Orthorhombic Cs2Pb2I3Br3 from first principles

This crystal was modelled from CsPbBr3 (Pnma) by replacing 50% of the Br by I in an ordered pattern.

The geometry is from HSE06 (VASP, 450 eV cutoff) under symmetry constraints. Values from r2SCAN (VASP) and the machine-learned potential PET-MAD-S 1.6 follow a separate relaxation.

Computing times, on virtual CPUs of a shared Intel Xeon server
Method | k-points | One run
HSE06 (VASP) | 2×4×1 | 11 min on 16 CPUs
r2SCAN (VASP) | 3×5×2 | 3.7 min on 12 CPUs
mBEEF (VASP) | 3×5×2 | 7.2 min on 6 CPUs
revTPSS (VASP) | 3×5×2 | 15 min on 4 CPUs
HSE12s (VASP) | 1×3×1 | 4.6 min on 4 CPUs
PET-MAD-S 1.6 | n/a | under 1 s on 1 CPU
One run is the wall time to compute the 20-atom cell from scratch, at fixed geometry with those k-points, plus any analysis of its bands, orbitals and charges, which differs between methods. Semilocal runs correct the energies, forces and stresses of HSE06 (VASP) for a coarse k-mesh, and a single run's time leaves them out.

Spin-orbit coupling is left out of the properties listed below, though the crystal holds I and Pb. The formation energy's elemental references include the Br2 molecule and the I2 molecule. The HSE06 k-mesh is coarse, which can put its gap about 0.05 eV off.

The crystal is orthorhombic, Pmc21 (No. 26), with a = 4.733 Å, b = 17.579 Å, c = 10.570 Å. Its sites are I 2b (1/2, 0.0328, 0.2881), 2b (1/2, 0.2476, 0.6613), 2b (1/2, 0.3675, 0.0338); Br 2a (0, 0.5424, 0.2118), 2a (0, 0.2503, 0.3287), 2a (0, 0.1513, 0.9893); Cs 2b (1/2, 0.4213, 0.4181), 2a (0, 0.0772, 0.5647); Pb 2b (1/2, 0.1927, 0.1654), 2a (0, 0.6866, 0.3388).

Property | Method and value
Band gap (eV) | HSE06 gives 3.42, r2SCAN gives 2.99
Formation energy (eV/atom) | HSE06 gives −1.331, r2SCAN gives −1.473, PET-MAD-S 1.6 gives −1.483
Volume per atom (Å³) | HSE06 gives 43.97, r2SCAN gives 42.90, PET-MAD-S 1.6 gives 42.58
Bulk modulus (GPa) | PET-MAD-S 1.6 gives 14

In HSE06 the gap is indirect.

The measured band gap is 2.17 eV at 295 K (Ghaithan et al., 2021; on samples of about this composition whose sites are disordered), while HSE06 gives 3.42 eV.

At 0 K, PET-MAD-S 1.6 finds no imaginary vibration in a supercell of 40 atoms. Its HSE06 energy of mixing from CsPbBr3 and CsPbI3 in the Pnma structure is +10 meV/atom.